Relaxed structures: CaMg2As2

Biaxial strain was applied to CaMg2As2 in the (0001) plane. Positive strain is tensile. The atoms and the rest of the lattice relaxed, so that the only stress is the imposed one.

CaMg2As2 (P-3m1), -0.8% biaxial strain in the (0001) plane, relaxed in PBEsol (VASP):
{"group": "P-3m1", "cell": {"a": 4.303, "c": 7.076}, "sites": [["As", "2d", "1/3", "2/3", 0.2469], ["Ca", "1a", 0, 0, 0], ["Mg", "2d", "1/3", "2/3", 0.6336]]}

CaMg2As2 (P-3m1), +0.8% biaxial strain in the (0001) plane, relaxed in PBEsol (VASP):
{"group": "P-3m1", "cell": {"a": 4.372, "c": 7.006}, "sites": [["As", "2d", "1/3", "2/3", 0.2465], ["Ca", "1a", 0, 0, 0], ["Mg", "2d", "1/3", "2/3", 0.6354]]}

CaMg2As2 (P-3m1), +1.6% biaxial strain in the (0001) plane, relaxed in PBEsol (VASP):
{"group": "P-3m1", "cell": {"a": 4.407, "c": 6.971}, "sites": [["As", "2d", "1/3", "2/3", 0.2463], ["Ca", "1a", 0, 0, 0], ["Mg", "2d", "1/3", "2/3", 0.6363]]}

CaMg2As2 (P-3m1), +1.6% biaxial strain in the (0001) plane, other dimensions held, relaxed in PBEsol (VASP):
{"group": "P-3m1", "cell": {"a": 4.407, "c": 7.041}, "sites": [["As", "2d", "1/3", "2/3", 0.2473], ["Ca", "1a", 0, 0, 0], ["Mg", "2d", "1/3", "2/3", 0.6355]]}
